Relaxed structures: InGa2ScN4

In InGa2ScN4, a fraction x of the In atoms was replaced by Y. Every composition used one cell of 16 atoms with 2 of these sites, and the atoms and the lattice relaxed.

YGa2ScN4 (P-42m), relaxed in PBEsol (VASP):
{"group": "P-42m", "cell": {"a": 4.778, "c": 4.767}, "sites": [["Ga", "2f", 0, 0.5, 0.5], ["N", "4n", 0.2395, 0.2395, 0.7241], ["Sc", "1a", 0, 0, 0], ["Y", "1d", 0.5, 0.5, 0]]}
